Mg4STe3 (P-4m2)

Mg4STe3 was built from Cd4STe3 (P-4m2; itself made from CdTe by substitution) by replacing Cd by Mg.

How was it computed?
PBE: plane-wave DFT (VASP), gave the structure
HSE06@PBE: hybrid DFT (GPAW), at the PBE geometry
PET-MAD-S 1.6: machine-learned potential, relaxed for itself

Computing times, on virtual CPUs of a shared server
Method | k-points | One run
PBE (VASP) | 6×6×2 | not given
HSE06@PBE (GPAW) | 4×4×1 | 83 s on 2 CPUs
PET-MAD-S 1.6 | n/a | under 1 s on 1 CPU
One run is the wall time to compute the 8-atom cell from scratch, at fixed geometry with those k-points, plus any analysis of its bands, orbitals and charges, which differs between methods.

Spin-orbit coupling is left out of the properties listed below, though the crystal holds Te. The formation energy's elemental references include the S8 molecule.

What does the calculation predict?
Band gap (eV): PBE gives 2.08, HSE06@PBE gives 2.84
Formation energy (eV/atom): PBE gives −0.980, PET-MAD-S 1.6 gives −1.198
Volume per atom (Å³): PBE gives 31.15, PET-MAD-S 1.6 gives 30.59
Mean static permittivity: PBE gives 8.0
Bulk modulus (GPa): PBE gives 38, PET-MAD-S 1.6 gives 39
Harmonic-mean electron mass (m_e): PBE gives 0.207
Long-wavelength refractive index: PBE gives 2.30
Shear modulus (GPa): PBE gives 14, PET-MAD-S 1.6 gives 14

In PBE the gap is direct; the valence edge is mainly Te p; the conduction edge is mainly Te s and Mg s.

What is known of its stability?
At 0 K, PBE finds no imaginary vibration at the zone centre.

Where are the atoms?
The crystal is tetragonal (P-4m2). Its primitive cell in extended XYZ format, in Å:
8
Lattice="4.4784 0 0 0 4.4784 0 0 0 12.4262" pbc="T T T"
S 2.239 2.239 0
Mg 2.239 0 7.896
Mg 0 2.239 11.233
Mg 2.239 0 1.194
Mg 0 2.239 4.531
Te 0 0 2.858
Te 2.239 2.239 6.213
Te 0 0 9.568